Relaxed structures: HfZrTi2N4

Films of HfZrTi2N4 with (110) faces were cut to different thicknesses. Each has the bulk's composition, and bare surfaces. The in-plane lattice was held at the bulk's, and all atoms relaxed.

HfZrTi2N4 (P4mm), relaxed in r2SCAN:
{"group": "P4mm", "cell": {"a": 3.131, "c": 8.82}, "sites": [["Hf", "1b", 0.5, 0.5, 0.2387], ["N", "1a", 0, 0, 0.2438], ["N", "1a", 0, 0, 0.758], ["N", "1b", 0.5, 0.5, 0.5023], ["N", "1b", 0.5, 0.5, 0.9953], ["Ti", "1a", 0, 0, 0.988], ["Ti", "1b", 0.5, 0.5, 0.7615], ["Zr", "1a", 0, 0, 0.5124]]}

HfZrTi2N4 (P4mm), relaxed in r2SCAN+rVV10:
{"group": "P4mm", "cell": {"a": 3.125, "c": 8.798}, "sites": [["Hf", "1b", 0.5, 0.5, 0.2391], ["N", "1a", 0, 0, 0.2437], ["N", "1a", 0, 0, 0.7581], ["N", "1b", 0.5, 0.5, 0.5025], ["N", "1b", 0.5, 0.5, 0.9952], ["Ti", "1a", 0, 0, 0.9885], ["Ti", "1b", 0.5, 0.5, 0.7611], ["Zr", "1a", 0, 0, 0.5119]]}

The (110) surface of HfZrTi2N4 (P4mm), 4.4 Å film, relaxed in r2SCAN:
16
Lattice="8.8204 0 0 0 4.4281 0 0 0 15.2003" pbc="T T F"
N 2.127 2.214 6.418
N 0.037 0 6.457
N 4.41 0 6.505
Hf 6.711 0 6.511
Zr 4.278 2.214 6.505
Ti 2.101 0 6.647
Ti 0.129 2.214 6.646
N 6.667 2.214 6.574
Ti 0.129 0 8.554
N 6.667 0 8.627
Ti 2.101 2.214 8.553
Zr 4.278 0 8.696
N 0.037 2.214 8.744
N 4.41 2.214 8.695
Hf 6.711 2.214 8.689
N 2.127 0 8.783

The (110) surface of HfZrTi2N4 (P4mm), 4.4 Å film, relaxed in PBEsol:
16
Lattice="8.7442 0 0 0 4.4005 0 0 0 15.2003" pbc="T T F"
N 0.053 0 6.49
N 4.342 0 6.472
Hf 6.63 0 6.536
N 2.106 2.2 6.475
Zr 4.282 2.2 6.527
N 6.62 2.2 6.525
Ti 2.109 0 6.654
Ti 0.09 2.2 6.653
Ti 0.09 0 8.547
Ti 2.109 2.2 8.546
N 2.106 0 8.725
Zr 4.282 0 8.673
N 6.62 0 8.675
N 0.053 2.2 8.711
N 4.342 2.2 8.728
Hf 6.63 2.2 8.664

The (110) surface of HfZrTi2N4 (P4mm), 4.4 Å film, relaxed in r2SCAN+rVV10:
16
Lattice="8.7981 0 0 0 4.4194 0 0 0 15.2003" pbc="T T F"
N 2.122 2.21 6.423
N 0.038 0 6.461
N 4.398 0 6.508
Hf 6.691 0 6.509
Zr 4.272 2.21 6.502
Ti 2.099 0 6.646
Ti 0.123 2.21 6.645
N 6.65 2.21 6.574
Ti 0.123 0 8.555
N 6.65 0 8.626
Ti 2.099 2.21 8.554
Zr 4.272 0 8.699
N 0.038 2.21 8.739
N 4.398 2.21 8.692
Hf 6.691 2.21 8.691
N 2.122 0 8.777

The (110) surface of HfZrTi2N4 (P4mm), 6.6 Å film, relaxed in r2SCAN:
24
Lattice="8.8204 0 0 0 4.4281 0 0 0 17.4006" pbc="T T F"
N 4.389 0 6.356
N 6.689 2.214 6.408
N 0.051 0 6.489
N 2.119 2.214 6.487
Zr 4.299 2.214 6.535
Hf 6.722 0 6.564
Ti 2.079 0 6.719
Ti 0.107 2.214 6.725
Ti 0.018 0 8.7
N 2.133 0 8.7
Zr 4.392 0 8.7
N 6.693 0 8.7
N 0.05 2.214 8.7
Ti 2.217 2.214 8.7
N 4.357 2.214 8.7
Hf 6.612 2.214 8.7
Ti 2.079 0 10.681
Ti 0.107 2.214 10.676
Hf 6.722 0 10.836
N 0.051 0 10.912
N 2.119 2.214 10.914
Zr 4.299 2.214 10.866
N 4.389 0 11.045
N 6.689 2.214 10.993

The (110) surface of HfZrTi2N4 (P4mm), 6.6 Å film, relaxed in PBEsol:
24
Lattice="8.7442 0 0 0 4.4005 0 0 0 17.4006" pbc="T T F"
N 4.339 0 6.362
N 6.631 2.2 6.405
N 0.056 0 6.504
N 2.102 2.2 6.503
Hf 6.651 0 6.576
Zr 4.275 2.2 6.551
Ti 2.082 0 6.729
Ti 0.094 2.2 6.734
Ti 0.019 0 8.7
N 2.114 0 8.7
Zr 4.353 0 8.7
N 6.634 0 8.7
N 0.054 2.2 8.7
Ti 2.187 2.2 8.7
N 4.315 2.2 8.7
Hf 6.563 2.2 8.7
Ti 2.082 0 10.672
Ti 0.094 2.2 10.667
Hf 6.651 0 10.824
Zr 4.275 2.2 10.85
N 0.056 0 10.897
N 2.102 2.2 10.898
N 4.339 0 11.038
N 6.631 2.2 10.996

The (110) surface of HfZrTi2N4 (P4mm), 6.6 Å film, relaxed in r2SCAN+rVV10:
24
Lattice="8.7981 0 0 0 4.4194 0 0 0 17.4006" pbc="T T F"
N 4.376 0 6.356
N 6.673 2.21 6.407
N 0.052 0 6.491
N 2.114 2.21 6.49
Zr 4.293 2.21 6.536
Hf 6.701 0 6.567
Ti 2.078 0 6.72
Ti 0.102 2.21 6.725
Ti 0.019 0 8.7
N 2.127 0 8.7
Zr 4.381 0 8.7
N 6.676 0 8.7
N 0.049 2.21 8.7
Ti 2.211 2.21 8.7
N 4.346 2.21 8.7
Hf 6.596 2.21 8.7
Ti 2.078 0 10.681
Ti 0.102 2.21 10.676
Hf 6.701 0 10.834
N 0.052 0 10.909
N 2.114 2.21 10.911
Zr 4.293 2.21 10.865
N 4.376 0 11.045
N 6.673 2.21 10.993

The (110) surface of HfZrTi2N4 (P4mm), 8.8 Å film, relaxed in r2SCAN:
32
Lattice="8.8204 0 0 0 4.4281 0 0 0 19.6009" pbc="T T F"
N 4.385 0 6.381
N 6.69 2.214 6.433
N 0.055 0 6.543
Hf 6.729 0 6.537
N 2.125 2.214 6.538
Zr 4.293 2.214 6.496
Ti 2.087 0 6.742
Ti 0.11 2.214 6.75
N 6.692 0 8.6
N 4.352 2.214 8.579
N 2.133 0 8.683
Zr 4.375 0 8.735
N 0.046 2.214 8.691
Hf 6.643 2.214 8.738
Ti 0.042 0 8.808
Ti 2.167 2.214 8.801
Ti 2.167 0 10.8
Ti 0.042 2.214 10.793
N 0.046 0 10.91
Hf 6.643 0 10.863
N 2.133 2.214 10.918
Zr 4.375 2.214 10.865
N 4.352 0 11.022
N 6.692 2.214 11.001
Ti 0.11 0 12.85
Ti 2.087 2.214 12.859
N 2.125 0 13.063
Zr 4.293 0 13.105
N 0.055 2.214 13.057
Hf 6.729 2.214 13.063
N 6.69 0 13.168
N 4.385 2.214 13.22

The (110) surface of HfZrTi2N4 (P4mm), 8.8 Å film, relaxed in PBEsol:
32
Lattice="8.7442 0 0 0 4.4005 0 0 0 19.6009" pbc="T T F"
N 4.334 0 6.391
N 6.634 2.2 6.435
Zr 4.273 2.2 6.522
N 0.059 0 6.569
Hf 6.654 0 6.558
N 2.105 2.2 6.563
Ti 2.089 0 6.749
Ti 0.095 2.2 6.759
N 6.631 0 8.63
N 4.314 2.2 8.618
N 2.115 0 8.715
Zr 4.33 0 8.725
N 0.049 2.2 8.718
Hf 6.59 2.2 8.733
Ti 0.046 0 8.787
Ti 2.145 2.2 8.778
Ti 2.145 0 10.823
Ti 0.046 2.2 10.814
N 0.049 0 10.883
Hf 6.59 0 10.868
N 2.115 2.2 10.886
Zr 4.33 2.2 10.876
N 4.314 0 10.983
N 6.631 2.2 10.971
Ti 0.095 0 12.842
Ti 2.089 2.2 12.852
N 2.105 0 13.038
N 0.059 2.2 13.032
Hf 6.654 2.2 13.043
Zr 4.273 0 13.079
N 6.634 0 13.166
N 4.334 2.2 13.21

The (110) surface of HfZrTi2N4 (P4mm), 8.8 Å film, relaxed in r2SCAN+rVV10:
32
Lattice="8.7981 0 0 0 4.4194 0 0 0 19.6009" pbc="T T F"
N 4.373 0 6.385
N 6.673 2.21 6.436
N 0.055 0 6.549
Hf 6.709 0 6.54
N 2.12 2.21 6.543
Zr 4.286 2.21 6.497
Ti 2.085 0 6.743
Ti 0.106 2.21 6.752
N 6.676 0 8.603
N 4.341 2.21 8.581
N 2.127 0 8.687
Zr 4.364 0 8.737
N 0.046 2.21 8.695
Hf 6.625 2.21 8.74
Ti 0.04 0 8.808
Ti 2.162 2.21 8.801
Ti 2.162 0 10.8
Ti 0.04 2.21 10.793
N 0.046 0 10.906
Hf 6.625 0 10.861
N 2.127 2.21 10.914
Zr 4.364 2.21 10.864
N 4.341 0 11.02
N 6.676 2.21 10.998
Ti 0.106 0 12.849
Ti 2.085 2.21 12.858
N 2.12 0 13.058
Zr 4.286 0 13.104
N 0.055 2.21 13.052
Hf 6.709 2.21 13.061
N 6.673 0 13.165
N 4.373 2.21 13.216

The (110) surface of HfZrTi2N4 (P4mm), 11.0 Å film, relaxed in r2SCAN:
40
Lattice="8.8204 0 0 0 4.4281 0 0 0 21.8012" pbc="T T F"
N 4.413 0 6.338
N 6.69 2.214 6.42
N 0.049 0 6.516
Hf 6.729 0 6.524
N 2.121 2.214 6.483
Zr 4.287 2.214 6.483
Ti 2.08 0 6.71
Ti 0.122 2.214 6.73
N 6.674 0 8.646
N 4.378 2.214 8.641
Ti 0.082 0 8.711
Zr 4.324 0 8.658
Ti 2.161 2.214 8.696
Hf 6.662 2.214 8.694
N 2.133 0 8.76
N 0.038 2.214 8.762
N 0.027 0 10.901
Ti 2.08 0 10.901
N 4.401 0 10.901
Hf 6.71 0 10.901
Ti 0.114 2.214 10.901
N 2.136 2.214 10.901
Zr 4.294 2.214 10.901
N 6.655 2.214 10.901
N 2.133 0 13.041
N 0.038 2.214 13.04
Ti 0.082 0 13.09
Zr 4.324 0 13.143
Ti 2.161 2.214 13.105
Hf 6.662 2.214 13.107
N 6.674 0 13.155
N 4.378 2.214 13.16
Ti 2.08 0 15.091
Ti 0.122 2.214 15.071
N 0.049 0 15.286
Hf 6.729 0 15.277
N 2.121 2.214 15.318
Zr 4.287 2.214 15.318
N 6.69 2.214 15.382
N 4.413 0 15.463

The (110) surface of HfZrTi2N4 (P4mm), 11.0 Å film, relaxed in PBEsol:
40
Lattice="8.7442 0 0 0 4.4005 0 0 0 21.8012" pbc="T T F"
N 4.351 0 6.356
N 6.637 2.2 6.421
N 2.099 2.2 6.532
Zr 4.266 2.2 6.514
N 0.059 0 6.552
Hf 6.659 0 6.552
Ti 2.081 0 6.743
Ti 0.104 2.2 6.759
Ti 0.065 0 8.737
Zr 4.304 0 8.675
N 6.621 0 8.664
Ti 2.147 2.2 8.724
N 4.329 2.2 8.658
Hf 6.597 2.2 8.703
N 2.114 0 8.771
N 0.047 2.2 8.774
N 0.038 0 10.901
Ti 2.089 0 10.901
N 4.341 0 10.901
Hf 6.635 0 10.901
Ti 0.093 2.2 10.901
N 2.115 2.2 10.901
Zr 4.279 2.2 10.901
N 6.612 2.2 10.901
N 2.114 0 13.03
N 0.047 2.2 13.027
Ti 0.065 0 13.064
Zr 4.304 0 13.127
N 6.621 0 13.137
Ti 2.147 2.2 13.077
N 4.329 2.2 13.143
Hf 6.597 2.2 13.098
Ti 0.104 2.2 15.042
Ti 2.081 0 15.059
N 0.059 0 15.249
Hf 6.659 0 15.249
N 2.099 2.2 15.269
Zr 4.266 2.2 15.287
N 4.351 0 15.445
N 6.637 2.2 15.381

The (110) surface of HfZrTi2N4 (P4mm), 11.0 Å film, relaxed in r2SCAN+rVV10:
40
Lattice="8.7981 0 0 0 4.4194 0 0 0 21.8012" pbc="T T F"
N 4.4 0 6.342
N 6.674 2.21 6.422
N 0.05 0 6.524
Hf 6.709 0 6.531
N 2.115 2.21 6.493
Zr 4.281 2.21 6.487
Ti 2.08 0 6.717
Ti 0.117 2.21 6.736
N 4.365 2.21 8.645
Ti 0.079 0 8.717
Zr 4.316 0 8.662
N 6.659 0 8.651
Ti 2.158 2.21 8.702
Hf 6.643 2.21 8.698
N 2.127 0 8.765
N 0.039 2.21 8.766
N 0.028 0 10.901
Ti 2.08 0 10.901
N 4.386 0 10.901
Hf 6.688 0 10.901
Ti 0.108 2.21 10.901
N 2.13 2.21 10.901
Zr 4.289 2.21 10.901
N 6.641 2.21 10.901
N 2.127 0 13.037
N 0.039 2.21 13.035
Ti 0.079 0 13.084
Zr 4.316 0 13.14
Ti 2.158 2.21 13.099
Hf 6.643 2.21 13.103
N 6.659 0 13.15
N 4.365 2.21 13.156
Ti 2.08 0 15.085
Ti 0.117 2.21 15.065
N 0.05 0 15.277
Hf 6.709 0 15.27
N 2.115 2.21 15.308
Zr 4.281 2.21 15.314
N 6.674 2.21 15.379
N 4.4 0 15.46
